Relaxed structures: Mo4SeTe7

In Mo4SeTe7, every Mo atom was replaced by Ti or W. Each began in the structure of Mo4SeTe7, and the atoms and the lattice relaxed within its symmetry.

Ti4SeTe7 (P3m1), held on the lattice of Mo4SeTe7, relaxed in rev-vdW-DF2 (VASP):
{"group": "P3m1", "cell": {"a": 3.504, "c": 27.864}, "sites": [["Se", "1a", 0, 0, 0.1885], ["Te", "1a", 0, 0, 0.0649], ["Te", "1a", 0, 0, 0.5565], ["Te", "1a", 0, 0, 0.6905], ["Te", "1c", "2/3", "1/3", 0.3028], ["Te", "1c", "2/3", "1/3", 0.4369], ["Te", "1c", "2/3", "1/3", 0.8103], ["Te", "1c", "2/3", "1/3", 0.9444], ["Ti", "1a", 0, 0, 0.3698], ["Ti", "1a", 0, 0, 0.8776], ["Ti", "1c", "2/3", "1/3", 0.134], ["Ti", "1c", "2/3", "1/3", 0.6236]]}
